Relaxed structures: Ti5V3Si8

One point defect at a time was put into Ti5V3Si8: Si vacancy (next to 4 Si, 6 Ti and 2 V); Ti vacancy (site 1 of 3). The perfect cell has 32 atoms. Its lattice was held, and the atoms relaxed.

Ti5V3Si8 (Cmmm), relaxed in PBEsol (Quantum ESPRESSO):
{"group": "Cmmm", "cell": {"a": 8.383, "b": 14.937, "c": 3.468}, "sites": [["Si", "4i", 0, 0.123, 0], ["Si", "4i", 0, 0.3797, 0], ["Si", "8q", 0.247, 0.3789, 0.5], ["Ti", "2d", 0, 0, 0.5], ["Ti", "4e", 0.25, 0.25, 0], ["Ti", "4j", 0, 0.2496, 0.5], ["V", "2c", 0, 0.5, 0.5], ["V", "4g", 0.2459, 0.5, 0]]}

A neutral Si vacancy (next to 4 Si, 6 Ti and 2 V) in Ti5V3Si8 (Cmmm), 32-atom cell, relaxed in r2SCAN (VASP):
{"group": "Imm2", "cell": {"a": 6.991, "b": 8.456, "c": 14.96}, "sites": [["Si", "2a", 0, 0, 0.1203], ["Si", "2a", 0, 0, 0.3794], ["Si", "2a", 0, 0, 0.6235], ["Si", "2a", 0, 0, 0.8788], ["Si", "2b", 0, 0.5, 0.3766], ["Si", "2b", 0, 0.5, 0.6199], ["Si", "2b", 0, 0.5, 0.88], ["Si", "8e", 0.2477, 0.2521, 0.3786], ["Si", "8e", 0.2482, 0.2555, 0.6204], ["Ti", "4c", 0.2454, 0.5, 0.0056], ["Ti", "4c", 0.2478, 0, 0.7476], ["Ti", "4c", 0.2493, 0, 0.2504], ["Ti", "4d", 0, 0.2502, 0.7517], ["Ti", "4d", 0, 0.2524, 0.2469], ["V", "4c", 0.2474, 0.5, 0.4997], ["V", "4d", 0, 0.2417, 0.0002], ["V", "4d", 0, 0.2524, 0.4993]]}

A neutral Si vacancy (next to 4 Si, 6 Ti and 2 V) in Ti5V3Si8 (Cmmm), 32-atom cell, relaxed in PBEsol (Quantum ESPRESSO):
{"group": "Imm2", "cell": {"a": 6.936, "b": 8.383, "c": 14.937}, "sites": [["Si", "2a", 0, 0, 0.1199], ["Si", "2a", 0, 0, 0.3801], ["Si", "2a", 0, 0, 0.6234], ["Si", "2a", 0, 0, 0.8787], ["Si", "2b", 0, 0.5, 0.3766], ["Si", "2b", 0, 0.5, 0.6204], ["Si", "2b", 0, 0.5, 0.8793], ["Si", "8e", 0.2482, 0.2518, 0.3784], ["Si", "8e", 0.2488, 0.2551, 0.6207], ["Ti", "4c", 0.243, 0.5, 0.0062], ["Ti", "4c", 0.2488, 0, 0.7472], ["Ti", "4c", 0.2493, 0, 0.2499], ["Ti", "4d", 0, 0.2497, 0.7516], ["Ti", "4d", 0, 0.2523, 0.2473], ["V", "4c", 0.2464, 0.5, 0.4999], ["V", "4d", 0, 0.2431, 0.9998], ["V", "4d", 0, 0.2513, 0.4992]]}

A neutral Ti vacancy (site 1 of 3) in Ti5V3Si8 (Cmmm), 32-atom cell, relaxed in r2SCAN (VASP):
{"group": "C2/m", "cell": {"a": 17.185, "b": 6.991, "c": 8.456, "beta": 119.48}, "sites": [["Si", "4i", 0.1248, 0, 0.8757], ["Si", "4i", 0.128, 0.5, 0.8791], ["Si", "4i", 0.1283, 0, 0.3718], ["Si", "4i", 0.1309, 0.5, 0.3777], ["Si", "8j", 0.1261, 0.2498, 0.6212], ["Si", "8j", 0.13, 0.2555, 0.1322], ["Ti", "2a", 0, 0, 0], ["Ti", "2c", 0, 0, 0.5], ["Ti", "2d", 0, 0.5, 0.5], ["Ti", "4e", 0.25, 0.25, 0], ["Ti", "8j", 0.0002, 0.2553, 0.7653], ["V", "4f", 0.25, 0.25, 0.5], ["V", "4i", 0.2448, 0, 0.7394], ["V", "4i", 0.2456, 0.5, 0.741]]}

A neutral Ti vacancy (site 1 of 3) in Ti5V3Si8 (Cmmm), 32-atom cell, relaxed in PBEsol (Quantum ESPRESSO):
{"group": "C2/m", "cell": {"a": 17.128, "b": 6.936, "c": 8.383, "beta": 119.3}, "sites": [["Si", "4i", 0.1247, 0, 0.8757], ["Si", "4i", 0.1279, 0.5, 0.8775], ["Si", "4i", 0.1282, 0, 0.3722], ["Si", "4i", 0.1309, 0.5, 0.379], ["Si", "8j", 0.1259, 0.2498, 0.6216], ["Si", "8j", 0.1296, 0.2567, 0.1313], ["Ti", "2a", 0, 0, 0], ["Ti", "2c", 0, 0, 0.5], ["Ti", "2d", 0, 0.5, 0.5], ["Ti", "4e", 0.25, 0.25, 0], ["Ti", "8j", 0, 0.256, 0.7661], ["V", "4f", 0.25, 0.25, 0.5], ["V", "4i", 0.2447, 0, 0.7402], ["V", "4i", 0.2457, 0.5, 0.7418]]}
